Relaxed structures: Ti

Films of Ti with (001) faces were cut to different thicknesses. Each has the bulk's composition, and bare surfaces. The in-plane lattice was held at the bulk's, and all atoms relaxed.

The (001) surface of Ti (Fm-3m), 6.1 Å film, relaxed in PBEsol (VASP):
3
Lattice="2.8633 0 0 0 2.8633 0 0 0 17.057" pbc="T T F"
Ti 1.432 1.432 6.647
Ti 0 0 8.528
Ti 1.432 1.432 10.41

The (001) surface of Ti (Fm-3m), 10.1 Å film, relaxed in PBEsol (VASP):
5
Lattice="2.8633 0 0 0 2.8633 0 0 0 21.114" pbc="T T F"
Ti 1.432 1.432 6.618
Ti 0 0 8.47
Ti 1.432 1.432 10.557
Ti 0 0 12.644
Ti 1.432 1.432 14.495

The (001) surface of Ti (Fm-3m), 14.2 Å film, relaxed in PBEsol (VASP):
7
Lattice="2.8633 0 0 0 2.8633 0 0 0 25.1709" pbc="T T F"
Ti 1.432 1.432 6.606
Ti 0 0 8.464
Ti 1.432 1.432 10.565
Ti 0 0 12.585
Ti 1.432 1.432 14.606
Ti 0 0 16.707
Ti 1.432 1.432 18.565

The (001) surface of Ti (Fm-3m), 18.3 Å film, relaxed in PBEsol (VASP):
9
Lattice="2.8633 0 0 0 2.8633 0 0 0 29.2279" pbc="T T F"
Ti 1.432 1.432 6.609
Ti 0 0 8.47
Ti 1.432 1.432 10.563
Ti 0 0 12.595
Ti 1.432 1.432 14.614
Ti 0 0 16.633
Ti 1.432 1.432 18.664
Ti 0 0 20.758
Ti 1.432 1.432 22.619
